Trigonal Mg2CoZn2O5 from first principles

The starting structure is that of Mg4FeO5 (C2/m), with Fe replaced by Co, and the Mg on one of its sites replaced by Zn.

Method
VASP relaxed the atoms and the lattice in PBE+U, with PBE PAW potentials (O, Mg, Co, Zn), a 520 eV cutoff, Gaussian smearing of 0.05 eV, U = 3.32 eV on Co d and 8×8×8 k-points along the computed cell's own vectors. r2SCAN was run once at that geometry, with no U, from the same starting spins. The spins are collinear and spin–orbit coupling is left out, so no moment has an orbital part. An atom's moment is the part within a sphere round it, so the atoms' moments needn't add up to the cell's. In a test, such moments on V to Ni lay typically 0.2 to 0.4 μB from measured ordered moments. In a test, a search of spin orders like the one below ended with antiparallel spins for three in four known antiferromagnets, and with parallel ones for seven in eight ferromagnets.

Computing times, on virtual CPUs of a shared server
Method | k-points | Work | Runs | Total CPU time
PBE+U (VASP) | 8×8×8 | 1 cell of 10 atoms, relaxed | 6 | 4 h
r2SCAN (VASP) | 8×8×8 | 1 cell of 10 atoms, fixed geometry | 1 | 20 min
A total includes any relaxation, mostly from another method's geometry, and further runs for band edges, spin states, other properties or references, whose cells and meshes can differ.

The PBE+U formation energy is against the pure elements, each relaxed by the same method but with no U on Co. It includes the fitted corrections of Wang et al. (2021) that the Materials Project uses: −0.687 eV for each O and −1.638 eV for each Co. In a test on known compounds, such values lay typically 0.05 eV per atom from measured enthalpies, and over 0.18 in one case of ten. It doesn't show whether the crystal is stable against other compounds.

Structure
The crystal is trigonal (R-3m). Its 10-atom cell in JSON:
{"lattice_angstrom": [[2.6303, -1.5187, -0.0231], [2.6303, 1.5187, -0.0231], [-1.6451, 0.0, 12.3918]], "species": ["O", "O", "O", "O", "O", "Mg", "Mg", "Co", "Zn", "Zn"], "fractional": [[0.0, 0.0, 0.5], [0.2, 0.2, 0.1], [0.8, 0.8, 0.9], [0.6017, 0.6017, 0.3051], [0.3983, 0.3983, 0.6949], [0.6996, 0.6996, 0.5988], [0.3004, 0.3004, 0.4012], [0.5, 0.5, 0.0], [0.0994, 0.0994, 0.7983], [0.9006, 0.9006, 0.2017]]}

Spin moments in μB, in the same order of atoms:
PBE+U: 0.00 0.10 0.10 0.01 0.01 0.00 0.00 2.71 0.01 0.01
r2SCAN: 0.00 0.12 0.12 0.01 0.01 0.00 0.00 2.66 0.02 0.02

Results
Net spin moment of the 10-atom cell: PBE+U gives 3.00 μB, r2SCAN gives 3.01 μB
Formation energy: PBE+U gives −2.132 eV/atom
Volume: PBE+U gives 9.89 Å³ per atom

In PBE+U the state given has parallel spins, and a gap at the computed k-points. Its spins started with sizes of 4 μB on Co. The crystal was first relaxed from a start with parallel spins, and two other patterns of signs were then tried at that geometry. The first state is the one given. The nearest other had antiparallel spins that cancel, and lay within 1 meV per atom of Co of it, above or below. So small a difference leaves the true order open. The relaxation kept the symmetry of the atoms and their starting spins. Any distortions of under 0.02 Å were then averaged out. The crystal started in the space group C2/m and ended in R-3m.